BaSrNF (R3m)

The starting structure is that of Ba2NF (R-3m), with half of the Ba replaced by Sr in one ordered arrangement.

Quantum ESPRESSO relaxed the cell in PBEsol, with GBRV 1.5 ultrasoft PBEsol pseudopotentials, cutoffs of 45 Ry for the orbitals and 360 Ry for the density, and Gaussian smearing of 0.02 eV. That geometry also served for the hybrid HSE06@PBE (GPAW). A copy was also relaxed with the machine-learned potential SevenNet-l3i5.

Computing times, on virtual CPUs of a shared server
Method | k-points | One run
PBEsol (Quantum ESPRESSO) | 9×9×9 | not given
GLLB-SC (GPAW) | 9×9×9 | 4.7 min on 2 CPUs
HSE06@PBE (GPAW) | 5×5×5 | 9.4 min on 2 CPUs
SevenNet-l3i5 | n/a | under 1 s on 1 CPU
One run is the wall time to compute the 4-atom cell from scratch, at fixed geometry with those k-points, plus any analysis of its bands, orbitals and charges, which differs between methods.

The HSE06@PBE k-mesh misses a band edge, which was reached by a step of 0.22 eV along the PBEsol bands.

Property | Method and value
Band gap (eV) | PBEsol gives 1.52, HSE06@PBE gives 2.65
Formation energy (eV/atom) | PBEsol gives −1.872, SevenNet-l3i5 gives −1.826
Volume per atom (Å³) | PBEsol gives 20.43, SevenNet-l3i5 gives 21.53
Bulk modulus (GPa) | SevenNet-l3i5 gives 43
Shear modulus (GPa) | SevenNet-l3i5 gives 26

In PBEsol the gap is nearly direct; the valence edge is mainly N p; the conduction edge is mainly Ba d and Sr d. GLLB-SC in the program GPAW disagrees on the band gap, giving 3.72 eV.

At 0 K, PBEsol in the program VASP finds no imaginary vibration at the zone centre.

data_BaSrNF
_symmetry_space_group_name_H-M 'R3m'
_symmetry_Int_Tables_number 160
_cell_length_a 3.822
_cell_length_b 3.822
_cell_length_c 19.381
_cell_angle_alpha 90
_cell_angle_beta 90
_cell_angle_gamma 120
loop_
_atom_site_label
_atom_site_fract_x
_atom_site_fract_y
_atom_site_fract_z
N1 0 0 0.4951
F1 0 0 0.0125
Sr1 0 0 0.7552
Ba1 0 0 0.2372